Relaxed structures: Au6AgSn

One point defect at a time was put into Au6AgSn: Ag-on-Au antisite (site 2 of 2); Ag interstitial. The perfect cell has 24 atoms. Its lattice was held, and the atoms relaxed.

A neutral Ag-on-Au antisite (site 2 of 2) in Au6AgSn (P-6m2), 24-atom cell, relaxed in r2SCAN:
24
Lattice="2.936 5.0852 -4.8574 2.936 -5.0852 -4.8574 -5.8719 0 -4.8574" pbc="T T T"
Au -0.003 -1.699 -12.137
Au 1.46 0.837 -12.139
Au -1.454 -2.564 -9.708
Au 1.454 -2.558 -9.688
Au -2.931 0.019 -9.703
Ag 0.001 -0.001 -9.715
Au 2.942 0.02 -9.742
Au -1.482 2.529 -9.727
Ag -2.933 5.078 -9.714
Ag 1.462 -4.234 -7.286
Sn -2.941 -1.692 -7.286
Au 0.005 -1.683 -7.29
Sn 2.943 -1.672 -7.279
Au -1.453 0.848 -7.275
Au 4.411 0.834 -7.298
Au 1.47 0.852 -7.293
Sn -0.017 3.372 -7.293
Au 1.465 -2.554 -4.872
Au -1.442 -2.544 -4.864
Ag 0.008 0.001 -4.858
Au 1.478 2.537 -4.857
Au -2.927 0.008 -4.843
Au -0.015 -1.665 -2.428
Au 1.435 0.845 -2.429

A neutral Ag-on-Au antisite (site 2 of 2) in Au6AgSn (P-6m2), 24-atom cell, relaxed in PBEsol:
24
Lattice="2.9074 5.0357 -4.8058 2.9074 -5.0357 -4.8058 -5.8147 0 -4.8058" pbc="T T T"
Au -0.002 -1.677 -12.01
Au 1.447 0.832 -12.011
Au -1.439 -2.535 -9.608
Au 1.439 -2.532 -9.593
Au -2.904 0.019 -9.605
Ag 0.001 0 -9.612
Au 2.913 0.02 -9.63
Au -1.469 2.505 -9.619
Ag -2.905 5.031 -9.612
Ag 1.452 -4.196 -7.209
Sn -2.911 -1.676 -7.209
Au 0.003 -1.669 -7.212
Sn 2.908 -1.668 -7.204
Au -1.44 0.842 -7.201
Au 1.452 0.84 -7.213
Au 4.366 0.826 -7.217
Sn -0.009 3.351 -7.213
Au -1.431 -2.521 -4.81
Au 1.445 -2.53 -4.816
Au -2.901 0.014 -4.796
Ag 0.005 0.001 -4.806
Au 1.466 2.511 -4.806
Au -0.009 -1.657 -2.402
Au 1.43 0.836 -2.404

A neutral Ag interstitial in Au6AgSn (P-6m2), 24-atom cell, relaxed in r2SCAN:
25
Lattice="2.936 5.0852 -4.8574 2.936 -5.0852 -4.8574 -5.8719 0 -4.8574" pbc="T T T"
Au 1.293 0.401 -11.922
Ag -1.432 -0.842 -10.993
Au -1.157 2.349 -9.985
Au 1.047 -2.617 -9.933
Au 3.127 0.259 -9.699
Ag -2.901 4.81 -9.644
Au -1.663 -2.947 -9.339
Ag 0.396 0.035 -9.31
Au -3.08 0.472 -9.328
Sn 2.478 -1.743 -7.753
Au 4.637 1.323 -7.684
Au -2.762 2.841 -7.727
Sn -2.968 -1.348 -7.355
Sn 0.009 3.281 -7.416
Au 1.251 -4.311 -7.309
Au -0.247 -1.948 -7.218
Au -1.055 0.694 -7.133
Au 1.879 0.89 -7.059
Au 1.617 -2.165 -5.126
Au 1.151 2.704 -4.994
Au -2.931 -0.128 -4.893
Au -1.273 -2.492 -4.727
Ag -0.013 0.11 -4.687
Au 0.001 -1.536 -2.363
Au 1.124 1.059 -2.192

A neutral Ag interstitial in Au6AgSn (P-6m2), 24-atom cell, relaxed in PBEsol:
25
Lattice="2.9074 5.0357 -4.8058 2.9074 -5.0357 -4.8058 -5.8147 0 -4.8058" pbc="T T T"
Au 1.273 0.423 -11.79
Ag -1.406 -0.824 -10.807
Au -1.192 2.322 -9.872
Au 1.048 -2.551 -9.819
Au 3.091 0.241 -9.626
Ag -2.879 4.756 -9.567
Au -1.647 -2.932 -9.224
Ag 0.405 0.079 -9.188
Au -3.072 0.446 -9.191
Sn 2.538 -1.732 -7.651
Au 4.557 1.266 -7.604
Au -2.767 2.848 -7.636
Sn 0.003 3.261 -7.356
Au 1.255 -4.246 -7.25
Au -0.179 -1.875 -7.176
Sn -2.916 -1.398 -7.247
Au -1.094 0.712 -7.062
Au 1.844 0.852 -6.967
Au 1.595 -2.158 -5.053
Au 1.152 2.665 -4.966
Au -2.903 -0.111 -4.84
Au -1.269 -2.462 -4.735
Ag -0.023 0.112 -4.658
Au -0.012 -1.545 -2.376
Au 1.14 1.009 -2.156
